Relaxed structures: Sn5Si3

In Sn5Si3, one Si atom in 12 was replaced by B, Al or P. All runs used one cell of 32 atoms, in which the atoms and the lattice relaxed.

B substituting for Si in Sn5Si3 (P-43m), 1 in 12, relaxed in PBEsol (VASP):
{"group": "I-42m", "cell": {"a": 12.164, "c": 12.114}, "sites": [["B", "2a", 0, 0, 0], ["Si", "2b", 0, 0, 0.5], ["Si", "4c", 0, 0.5, 0], ["Si", "16j", 0.0017, 0.2461, 0.7553], ["Sn", "8i", 0.1072, 0.1072, 0.8847], ["Sn", "8i", 0.1206, 0.1206, 0.3683], ["Sn", "8i", 0.2472, 0.2472, 0.997], ["Sn", "16j", 0.1199, 0.3776, 0.6318]]}

B substituting for Si in Sn5Si3 (P-43m), 1 in 12, relaxed in PBE (CP2K):
{"group": "I-42m", "cell": {"a": 12.373, "c": 12.329}, "sites": [["B", "2a", 0, 0, 0], ["Si", "2b", 0, 0, 0.5], ["Si", "4c", 0, 0.5, 0], ["Si", "16j", 0.0014, 0.2463, 0.755], ["Sn", "8i", 0.1077, 0.1077, 0.8844], ["Sn", "8i", 0.1208, 0.1208, 0.3685], ["Sn", "8i", 0.2473, 0.2473, 0.9974], ["Sn", "16j", 0.1202, 0.3776, 0.6316]]}

Al substituting for Si in Sn5Si3 (P-43m), 1 in 12, relaxed in PBEsol (VASP):
{"group": "I-42m", "cell": {"a": 12.259, "c": 12.306}, "sites": [["Al", "2b", 0, 0, 0.5], ["Si", "2a", 0, 0, 0], ["Si", "4c", 0, 0.5, 0], ["Si", "16j", 0.0017, 0.2512, 0.248], ["Sn", "8i", 0.1198, 0.1198, 0.8701], ["Sn", "8i", 0.1204, 0.1204, 0.3661], ["Sn", "8i", 0.2493, 0.2493, 0.4984], ["Sn", "16j", 0.1185, 0.3788, 0.629]]}

Al substituting for Si in Sn5Si3 (P-43m), 1 in 12, relaxed in PBE (CP2K):
{"group": "I-42m", "cell": {"a": 12.477, "c": 12.509}, "sites": [["Al", "2b", 0, 0, 0.5], ["Si", "2a", 0, 0, 0], ["Si", "4c", 0, 0.5, 0], ["Si", "16j", 0.0017, 0.2511, 0.2483], ["Sn", "8i", 0.1199, 0.1199, 0.8701], ["Sn", "8i", 0.1203, 0.1203, 0.3667], ["Sn", "8i", 0.2495, 0.2495, 0.4983], ["Sn", "16j", 0.1189, 0.3789, 0.6289]]}

P substituting for Si in Sn5Si3 (P-43m), 1 in 12, relaxed in PBEsol (VASP):
{"group": "I-42m", "cell": {"a": 12.257, "c": 12.315}, "sites": [["P", "2b", 0, 0, 0.5], ["Si", "2a", 0, 0, 0], ["Si", "4c", 0, 0.5, 0], ["Si", "16j", 0.0016, 0.2499, 0.7504], ["Sn", "8i", 0.1202, 0.1202, 0.3681], ["Sn", "8i", 0.1207, 0.1207, 0.871], ["Sn", "8i", 0.2489, 0.2489, 0.5013], ["Sn", "16j", 0.1194, 0.3799, 0.1303]]}

P substituting for Si in Sn5Si3 (P-43m), 1 in 12, relaxed in r2SCAN (GPAW):
{"group": "I-42m", "cell": {"a": 12.293, "c": 12.354}, "sites": [["P", "2b", 0, 0, 0.5], ["Si", "2a", 0, 0, 0], ["Si", "4c", 0, 0.5, 0], ["Si", "16j", 0.0015, 0.25, 0.7506], ["Sn", "8i", 0.1204, 0.1204, 0.3678], ["Sn", "8i", 0.1208, 0.1208, 0.8712], ["Sn", "8i", 0.2488, 0.2488, 0.5012], ["Sn", "16j", 0.1197, 0.3799, 0.1301]]}

P substituting for Si in Sn5Si3 (P-43m), 1 in 12, relaxed in PBE (CP2K):
{"group": "I-42m", "cell": {"a": 12.471, "c": 12.525}, "sites": [["P", "2b", 0, 0, 0.5], ["Si", "2a", 0, 0, 0], ["Si", "4c", 0, 0.5, 0], ["Si", "16j", 0.0015, 0.25, 0.7505], ["Sn", "8i", 0.1207, 0.1207, 0.871], ["Sn", "8i", 0.121, 0.121, 0.3682], ["Sn", "8i", 0.2493, 0.2493, 0.5014], ["Sn", "16j", 0.1197, 0.3799, 0.1301]]}
